Relaxed structures: TaVSn2

Hydrostatic pressure was applied to TaVSn2. The atoms and the lattice relaxed at each pressure.

TaVSn2 (I4mm), relaxed in AM05 (VASP):
{"group": "I4mm", "cell": {"a": 3.285, "c": 15.057}, "sites": [["Sn", "2a", 0, 0, 0.4074], ["Sn", "2a", 0, 0, 0.597], ["Ta", "2a", 0, 0, 0.79], ["V", "2a", 0, 0, 0.2055]]}

TaVSn2 (I4mm), relaxed in MS-B86bl (VASP):
{"group": "I4mm", "cell": {"a": 3.31, "c": 15.069}, "sites": [["Sn", "2a", 0, 0, 0.407], ["Sn", "2a", 0, 0, 0.5976], ["Ta", "2a", 0, 0, 0.791], ["V", "2a", 0, 0, 0.2043]]}

TaVSn2 (I4mm), relaxed in r2SCAN+rVV10+SOC (our DFT code):
{"group": "I4mm", "cell": {"a": 3.31, "c": 14.976}, "sites": [["Sn", "2a", 0, 0, 0.4068], ["Sn", "2a", 0, 0, 0.5975], ["Ta", "2a", 0, 0, 0.7916], ["V", "2a", 0, 0, 0.2041]]}

TaVSn2 (I4mm), relaxed in HSE06 (our DFT code):
{"group": "I4mm", "cell": {"a": 3.319, "c": 14.944}, "sites": [["Sn", "2a", 0, 0, 0.4061], ["Sn", "2a", 0, 0, 0.5987], ["Ta", "2a", 0, 0, 0.7924], ["V", "2a", 0, 0, 0.2027]]}

TaVSn2 (I4mm), relaxed in HISS (our DFT code):
{"group": "I4mm", "cell": {"a": 3.32, "c": 14.827}, "sites": [["Sn", "2a", 0, 0, 0.406], ["Sn", "2a", 0, 0, 0.5999], ["Ta", "2a", 0, 0, 0.7939], ["V", "2a", 0, 0, 0.2002]]}

TaVSn2 (I4mm), relaxed in LDA (SIESTA):
{"group": "I4mm", "cell": {"a": 3.256, "c": 15.035}, "sites": [["Sn", "2a", 0, 0, 0.4079], ["Sn", "2a", 0, 0, 0.5965], ["Ta", "2a", 0, 0, 0.7896], ["V", "2a", 0, 0, 0.2059]]}

TaVSn2 (I4mm), at 1 GPa, relaxed in r2SCAN (our DFT code):
{"group": "I4mm", "cell": {"a": 3.313, "c": 14.993}, "sites": [["Sn", "2a", 0, 0, 0.4068], ["Sn", "2a", 0, 0, 0.5974], ["Ta", "2a", 0, 0, 0.7914], ["V", "2a", 0, 0, 0.2045]]}

TaVSn2 (I4mm), at 1 GPa, relaxed in PBEsol (our DFT code):
{"group": "I4mm", "cell": {"a": 3.279, "c": 15.001}, "sites": [["Sn", "2a", 0, 0, 0.4077], ["Sn", "2a", 0, 0, 0.5968], ["Ta", "2a", 0, 0, 0.7903], ["V", "2a", 0, 0, 0.2052]]}

TaVSn2 (I4mm), at 1 GPa, relaxed in AM05 (VASP):
{"group": "I4mm", "cell": {"a": 3.275, "c": 15.021}, "sites": [["Sn", "2a", 0, 0, 0.4077], ["Sn", "2a", 0, 0, 0.5968], ["Ta", "2a", 0, 0, 0.7901], ["V", "2a", 0, 0, 0.2054]]}

TaVSn2 (I4mm), at 1 GPa, relaxed in MS-B86bl (VASP):
{"group": "I4mm", "cell": {"a": 3.3, "c": 15.034}, "sites": [["Sn", "2a", 0, 0, 0.4073], ["Sn", "2a", 0, 0, 0.5974], ["Ta", "2a", 0, 0, 0.791], ["V", "2a", 0, 0, 0.2042]]}

TaVSn2 (I4mm), at 1 GPa, relaxed in r2SCAN+rVV10+SOC (our DFT code):
{"group": "I4mm", "cell": {"a": 3.3, "c": 14.941}, "sites": [["Sn", "2a", 0, 0, 0.4071], ["Sn", "2a", 0, 0, 0.5973], ["Ta", "2a", 0, 0, 0.7916], ["V", "2a", 0, 0, 0.204]]}

TaVSn2 (I4mm), at 1 GPa, relaxed in HSE06 (our DFT code):
{"group": "I4mm", "cell": {"a": 3.311, "c": 14.901}, "sites": [["Sn", "2a", 0, 0, 0.4064], ["Sn", "2a", 0, 0, 0.5985], ["Ta", "2a", 0, 0, 0.7924], ["V", "2a", 0, 0, 0.2027]]}

TaVSn2 (I4mm), at 1 GPa, relaxed in HISS (our DFT code):
{"group": "I4mm", "cell": {"a": 3.311, "c": 14.792}, "sites": [["Sn", "2a", 0, 0, 0.4063], ["Sn", "2a", 0, 0, 0.5996], ["Ta", "2a", 0, 0, 0.7939], ["V", "2a", 0, 0, 0.2001]]}

TaVSn2 (I4mm), at 2 GPa, relaxed in r2SCAN (our DFT code):
{"group": "I4mm", "cell": {"a": 3.303, "c": 14.958}, "sites": [["Sn", "2a", 0, 0, 0.4071], ["Sn", "2a", 0, 0, 0.5972], ["Ta", "2a", 0, 0, 0.7913], ["V", "2a", 0, 0, 0.2044]]}

TaVSn2 (I4mm), at 2 GPa, relaxed in PBEsol (our DFT code):
{"group": "I4mm", "cell": {"a": 3.269, "c": 14.968}, "sites": [["Sn", "2a", 0, 0, 0.4079], ["Sn", "2a", 0, 0, 0.5966], ["Ta", "2a", 0, 0, 0.7903], ["V", "2a", 0, 0, 0.2051]]}

TaVSn2 (I4mm), at 2 GPa, relaxed in AM05 (VASP):
{"group": "I4mm", "cell": {"a": 3.265, "c": 14.985}, "sites": [["Sn", "2a", 0, 0, 0.4081], ["Sn", "2a", 0, 0, 0.5966], ["Ta", "2a", 0, 0, 0.7902], ["V", "2a", 0, 0, 0.2051]]}

TaVSn2 (I4mm), at 2 GPa, relaxed in MS-B86bl (VASP):
{"group": "I4mm", "cell": {"a": 3.29, "c": 15.003}, "sites": [["Sn", "2a", 0, 0, 0.4076], ["Sn", "2a", 0, 0, 0.5972], ["Ta", "2a", 0, 0, 0.7911], ["V", "2a", 0, 0, 0.2041]]}

TaVSn2 (I4mm), at 2 GPa, relaxed in r2SCAN+rVV10+SOC (our DFT code):
{"group": "I4mm", "cell": {"a": 3.29, "c": 14.906}, "sites": [["Sn", "2a", 0, 0, 0.4073], ["Sn", "2a", 0, 0, 0.5971], ["Ta", "2a", 0, 0, 0.7916], ["V", "2a", 0, 0, 0.2039]]}

TaVSn2 (I4mm), at 2 GPa, relaxed in HSE06 (our DFT code):
{"group": "I4mm", "cell": {"a": 3.302, "c": 14.866}, "sites": [["Sn", "2a", 0, 0, 0.4067], ["Sn", "2a", 0, 0, 0.5983], ["Ta", "2a", 0, 0, 0.7924], ["V", "2a", 0, 0, 0.2027]]}

TaVSn2 (I4mm), at 2 GPa, relaxed in HISS (our DFT code):
{"group": "I4mm", "cell": {"a": 3.302, "c": 14.754}, "sites": [["Sn", "2a", 0, 0, 0.4065], ["Sn", "2a", 0, 0, 0.5994], ["Ta", "2a", 0, 0, 0.7939], ["V", "2a", 0, 0, 0.2002]]}

TaVSn2 (I4mm), at 3 GPa, relaxed in r2SCAN (our DFT code):
{"group": "I4mm", "cell": {"a": 3.294, "c": 14.925}, "sites": [["Sn", "2a", 0, 0, 0.4074], ["Sn", "2a", 0, 0, 0.597], ["Ta", "2a", 0, 0, 0.7914], ["V", "2a", 0, 0, 0.2043]]}

TaVSn2 (I4mm), at 3 GPa, relaxed in PBEsol (our DFT code):
{"group": "I4mm", "cell": {"a": 3.26, "c": 14.936}, "sites": [["Sn", "2a", 0, 0, 0.4082], ["Sn", "2a", 0, 0, 0.5965], ["Ta", "2a", 0, 0, 0.7904], ["V", "2a", 0, 0, 0.2049]]}

TaVSn2 (I4mm), at 3 GPa, relaxed in AM05 (VASP):
{"group": "I4mm", "cell": {"a": 3.255, "c": 14.955}, "sites": [["Sn", "2a", 0, 0, 0.4083], ["Sn", "2a", 0, 0, 0.5965], ["Ta", "2a", 0, 0, 0.7902], ["V", "2a", 0, 0, 0.205]]}

TaVSn2 (I4mm), at 3 GPa, relaxed in MS-B86bl (VASP):
{"group": "I4mm", "cell": {"a": 3.28, "c": 14.972}, "sites": [["Sn", "2a", 0, 0, 0.4078], ["Sn", "2a", 0, 0, 0.597], ["Ta", "2a", 0, 0, 0.7911], ["V", "2a", 0, 0, 0.2041]]}

TaVSn2 (I4mm), at 3 GPa, relaxed in r2SCAN+rVV10+SOC (our DFT code):
{"group": "I4mm", "cell": {"a": 3.281, "c": 14.873}, "sites": [["Sn", "2a", 0, 0, 0.4076], ["Sn", "2a", 0, 0, 0.5969], ["Ta", "2a", 0, 0, 0.7917], ["V", "2a", 0, 0, 0.2039]]}

TaVSn2 (I4mm), at 3 GPa, relaxed in HSE06 (our DFT code):
{"group": "I4mm", "cell": {"a": 3.293, "c": 14.831}, "sites": [["Sn", "2a", 0, 0, 0.407], ["Sn", "2a", 0, 0, 0.5981], ["Ta", "2a", 0, 0, 0.7923], ["V", "2a", 0, 0, 0.2026]]}

TaVSn2 (I4mm), at 3 GPa, relaxed in HISS (our DFT code):
{"group": "I4mm", "cell": {"a": 3.294, "c": 14.722}, "sites": [["Sn", "2a", 0, 0, 0.4068], ["Sn", "2a", 0, 0, 0.5992], ["Ta", "2a", 0, 0, 0.7939], ["V", "2a", 0, 0, 0.2001]]}

TaVSn2 (I4mm), at 3 GPa, relaxed in LDA (SIESTA):
{"group": "I4mm", "cell": {"a": 3.229, "c": 14.938}, "sites": [["Sn", "2a", 0, 0, 0.4086], ["Sn", "2a", 0, 0, 0.5961], ["Ta", "2a", 0, 0, 0.7898], ["V", "2a", 0, 0, 0.2055]]}
